Relaxed structures: ZnWO4

In ZnWO4, one O atom in 16 (2-fold site) was replaced by N, P or Cl. All runs used one cell of 24 atoms, in which the atoms and the lattice relaxed.

N substituting for O (2-fold site) in ZnWO4 (P2/c), 1 in 16, spin-polarized, relaxed in r2SCAN:
24
Lattice="-4.6362 0.0223 -4.929 4.7172 0.0127 -4.9102 4.6828 -5.7717 0.0296" pbc="T T T"
Zn 2.422 -3.878 -8.597
W 0.1 -1.025 -8.609
O 1.23 -2.166 -7.817
O 5.749 -5.147 -7.684
O -0.961 -0.561 -7.083
O 3.545 -3.574 -6.884
W 4.71 -4.707 -6.135
Zn 2.405 -1.818 -6.129
O 1.28 -3.601 -5.363
O 5.932 -3.632 -5.377
O -3.591 -0.625 -5.233
O 1.04 -0.61 -5.245
O 3.697 -5.144 -4.599
O 8.383 -5.142 -4.588
O -1.191 -2.138 -4.391
O 3.525 -2.125 -4.44
W 0.022 -1.028 -3.694
Zn 2.391 -3.904 -3.645
O 1.192 -2.127 -2.934
O 5.714 -5.128 -2.756
O -0.993 -0.583 -2.133
N 3.452 -3.562 -1.954
W 4.719 -4.727 -1.183
Zn 2.393 -1.887 -1.243

N substituting for O (2-fold site) in ZnWO4 (P2/c), 1 in 16, spin-polarized, relaxed in PBEsol:
24
Lattice="-4.618 0.028 -4.9239 4.7016 0.0126 -4.9078 4.6694 -5.7614 0.0316" pbc="T T T"
Zn 2.415 -3.859 -8.587
W 0.108 -1.01 -8.612
O 1.237 -2.159 -7.812
O 5.738 -5.132 -7.686
O -0.951 -0.555 -7.068
O 3.531 -3.56 -6.877
W 4.694 -4.706 -6.132
Zn 2.396 -1.829 -6.126
O 1.277 -3.584 -5.353
O 5.927 -3.629 -5.375
O -3.571 -0.625 -5.236
O 1.041 -0.604 -5.247
O 3.686 -5.13 -4.586
O 8.358 -5.14 -4.564
O -1.189 -2.128 -4.383
O 3.505 -2.124 -4.438
W 0.03 -1.01 -3.69
Zn 2.389 -3.878 -3.639
O 1.194 -2.124 -2.927
O 5.696 -5.124 -2.762
O -0.997 -0.573 -2.121
N 3.445 -3.554 -1.954
W 4.682 -4.715 -1.185
Zn 2.395 -1.899 -1.241

P substituting for O (2-fold site) in ZnWO4 (P2/c), 1 in 16, spin-polarized, relaxed in r2SCAN:
24
Lattice="-4.6275 0.0262 -4.7306 4.9439 -0.0274 -4.9316 4.7907 -6.7356 -0.0926" pbc="T T T"
W 0.309 -1.162 -8.467
O 6.075 -6.233 -7.626
O 1.396 -2.262 -7.579
O 3.882 -4.561 -7.035
O -0.818 -0.601 -7.012
W 4.969 -5.671 -6.177
Zn 2.594 -1.592 -6.106
O 6.16 -4.633 -5.325
O 1.467 -4.59 -5.184
O 1.175 -0.66 -5.1
O -3.521 -0.65 -4.983
O 8.727 -6.175 -4.764
O 3.89 -6.168 -4.713
O 3.778 -2.205 -4.632
O -1.113 -2.194 -4.305
Zn 7.333 -5.137 -3.803
Zn 2.543 -5.18 -3.666
W 0.081 -1.096 -3.614
O 5.891 -6.073 -2.806
O 1.158 -2.15 -2.715
O -0.985 -0.488 -2.133
P 3.501 -3.94 -2.049
W 4.917 -5.646 -1.257
Zn 2.505 -1.798 -1.275

P substituting for O (2-fold site) in ZnWO4 (P2/c), 1 in 16, spin-polarized, relaxed in PBEsol:
24
Lattice="-4.639 0.0841 -4.8329 4.8517 -0.1737 -4.9365 4.8947 -6.4129 -0.1006" pbc="T T T"
Zn 2.865 -4.598 -8.704
W 0.12 -1.157 -8.551
O 6.093 -5.966 -7.725
O 1.263 -2.271 -7.707
O -0.931 -0.624 -7.07
O 3.918 -4.318 -7.035
W 5.038 -5.445 -6.238
Zn 2.443 -1.801 -6.155
O 6.251 -4.39 -5.409
O 1.613 -4.187 -5.366
O 1.051 -0.766 -5.203
O -3.554 -0.584 -5.117
O 8.801 -5.962 -4.729
O 3.953 -5.911 -4.738
O 3.64 -2.282 -4.64
O -1.205 -2.312 -4.254
Zn 2.647 -4.763 -3.811
W 0.005 -1.13 -3.647
O 6.005 -5.785 -2.902
O 1.15 -2.144 -2.782
O -0.992 -0.53 -2.131
P 3.596 -3.79 -2.03
W 5.122 -5.417 -1.301
Zn 2.396 -1.899 -1.196

Cl substituting for O (2-fold site) in ZnWO4 (P2/c), 1 in 16, spin-polarized, relaxed in r2SCAN:
24
Lattice="-4.6862 0.1792 -4.9597 4.8393 -0.1708 -5.0039 4.9777 -6.1025 -0.0129" pbc="T T T"
Zn 2.805 -4.188 -8.803
W 0.048 -1.056 -8.604
O 1.344 -2.076 -7.927
O 6.06 -5.483 -7.776
O -0.975 -0.601 -7.112
O 3.867 -3.924 -7.032
W 5.019 -5.005 -6.247
Zn 2.467 -1.879 -6.249
O 1.546 -3.752 -5.573
O 6.186 -3.908 -5.431
O 1.102 -0.65 -5.314
O -3.594 -0.441 -5.179
O 3.993 -5.498 -4.743
O 8.841 -5.678 -4.639
O 3.657 -2.269 -4.625
O -1.107 -2.158 -4.402
Zn 2.543 -4.402 -3.984
W 0.179 -1.035 -3.728
O 6.093 -5.516 -2.944
O 1.259 -2.15 -2.903
O -0.934 -0.559 -2.159
Cl 3.663 -3.706 -2.124
W 5.162 -5.285 -1.17
Zn 2.348 -1.911 -1.051

Cl substituting for O (2-fold site) in ZnWO4 (P2/c), 1 in 16, spin-polarized, relaxed in PBEsol:
24
Lattice="-4.6694 0.1702 -4.9495 4.8234 -0.1843 -4.9958 4.9637 -6.0946 -0.0274" pbc="T T T"
Zn 2.806 -4.193 -8.794
W 0.049 -1.078 -8.586
O 1.355 -2.097 -7.915
O 6.051 -5.499 -7.786
O -0.973 -0.616 -7.088
O 3.855 -3.944 -7.033
W 5.014 -5.03 -6.252
Zn 2.451 -1.897 -6.236
O 1.547 -3.752 -5.582
O 6.183 -3.924 -5.434
O 1.099 -0.653 -5.309
O -3.583 -0.449 -5.175
O 3.985 -5.508 -4.733
O 8.824 -5.681 -4.646
O 3.63 -2.286 -4.623
O -1.108 -2.173 -4.402
Zn 2.547 -4.383 -3.992
W 0.162 -1.03 -3.724
O 6.075 -5.507 -2.943
O 1.252 -2.14 -2.885
O -0.944 -0.554 -2.155
Cl 3.664 -3.702 -2.127
W 5.146 -5.287 -1.188
Zn 2.328 -1.923 -1.065
